Computed properties of La2Fe3AuSi4 (P-4m2)

This crystal was modelled from La2Mn3AuSi4 (P-4m2; itself made from La2CuMn3Ge4 by substitution) by replacing Mn by Fe.

Structure relaxed by LDA in a DFT program. Relaxed separately: the machine-learned potential SevenNet-0 and r2SCAN.

Computing times, on virtual CPUs of a shared Intel Xeon (Granite Rapids) server
Method | k-points | One run
LDA | 8×8×3 | 74 s on 8 CPUs
r2SCAN | 8×8×3 | 71 s on 8 CPUs
SevenNet-0 | n/a | under 1 s on 1 CPU
One run is the wall time to compute the 10-atom cell from scratch, at fixed geometry with those k-points, plus any analysis of its bands, orbitals and charges, which differs between methods.

The density of states is a broadened average over interpolated bands, and can be 20% or more from the value at the Fermi level itself. Bulk La2Fe3AuSi4 was computed with parallel spins. At its relaxed geometry under LDA, the lower of two antiparallel starts ends about 35 meV per magnetic atom lower, so the moment, gap and stability given are not the ground state's.

Formation energy (eV/atom): LDA gives −0.665, SevenNet-0 gives −0.610
Spin moment per atom (μB): LDA gives 0.11, r2SCAN gives 0.80
Volume per atom (Å³): LDA gives 16.14, SevenNet-0 gives 17.20
Bulk modulus (GPa): SevenNet-0 gives 112
Density of states at E_F (states/eV per atom): LDA gives 0.70, r2SCAN gives 0.45

It has no band gap in LDA.

At 0 K, SevenNet-0 finds no imaginary vibration in a supercell of 40 atoms.

{"space_group": "P-4m2 (No. 115)", "abc_angstrom": [4.028, 4.028, 9.948], "angles": [90, 90, 90], "sites": [["Si", "2g", 0, 0.5, 0.1314], ["Si", "2g", 0, 0.5, 0.3973], ["Fe", "1d", 0, 0, 0.5], ["Fe", "1a", 0, 0, 0], ["Fe", "1c", 0.5, 0.5, 0.5], ["La", "2g", 0.5, 0, 0.264], ["Au", "1b", 0.5, 0.5, 0]]}